CaFe7O12 (Im-3)

CaFe7O12 was derived from CaMn7O12 (Im-3) by replacing Mn by Zn, then replacing Zn by Fe.

How was it computed?
The geometry is from PBEsol (VASP, 520 eV cutoff) under symmetry constraints. Single-point runs followed with r2SCAN (VASP). Values from the machine-learned potential SevenNet-0 follow a separate relaxation.

Computing times, on virtual CPUs of a shared Intel Xeon server
Method | k-points | One run
PBEsol (VASP) | 6×6×6 | 8.8 min on 6 CPUs
r2SCAN (VASP) | 6×6×6 | 57 min on 8 CPUs
HSE06 (VASP) | 3×3×3 | 31 min on 16 CPUs
SevenNet-0 | n/a | under 1 s on 1 CPU
One run is the wall time to compute the 20-atom cell from scratch, at fixed geometry with those k-points, plus any analysis of its bands, orbitals and charges, which differs between methods.

A machine-learned potential finds that this structure, once disturbed, distorts and gains at least 38 meV per atom. Optical values are for the mean permittivity over polarisations, from direct transitions, broadened by 0.1 eV or more, and lack excitons, local fields and phonons. They have a k-mesh of their own (8×8×8), which can leave them a few per cent off. Free electrons have Gaussian fillings of 0.2 eV here, and an assumed damping of 0.1 eV. In tests on known metals, the reflectance of orange or red light was typically 5 points off, but up to 30 in coloured ones such as copper and gold. Where d or f shells are partly filled, semilocal DFT can put their empty levels several eV too low, or make an insulator a metal, and the spectrum is then far off. Bulk CaFe7O12 was computed with parallel spins. At its relaxed geometry under PBEsol, the lower of two antiparallel starts ends about 50 meV per magnetic atom lower, so the moment, gap and stability given are not the ground state's. A review of the runs doubts the spin moment per atom from HSE06 (VASP), as the run may have ended in a false, metastable or unconverged electronic or spin state.

Where are the atoms?
{"space_group": "Im-3 (No. 204)", "abc_angstrom": [7.102, 7.102, 7.102], "angles": [90, 90, 90], "sites": [["O", "24g", 0, 0.3095, 0.1795], ["Ca", "2a", 0, 0, 0], ["Fe", "6b", 0, 0, 0.5], ["Fe", "8c", 0.25, 0.25, 0.25]]}

What is known of its stability?
At 0 K, SevenNet-0 finds it unstable against strain.

What does the calculation predict?
Formation energy (eV/atom): PBEsol gives −1.472
Spin moment per atom (μB): PBEsol gives 0.70, r2SCAN gives 1.25
Volume per atom (Å³): PBEsol gives 8.96, SevenNet-0 gives 10.72
Reflectance at 589 nm (%): PBEsol gives 37.7
Refractive index at 589 nm: PBEsol gives 2.39

It has no band gap in PBEsol, and the states at the Fermi level are mainly Fe d. In GPAW, PBEsol gives a reflectance at 589 nm of 31.7%. PBEsol+DMFT in the program w2dynamics has no result, as it moved more charge than its fixed density allows.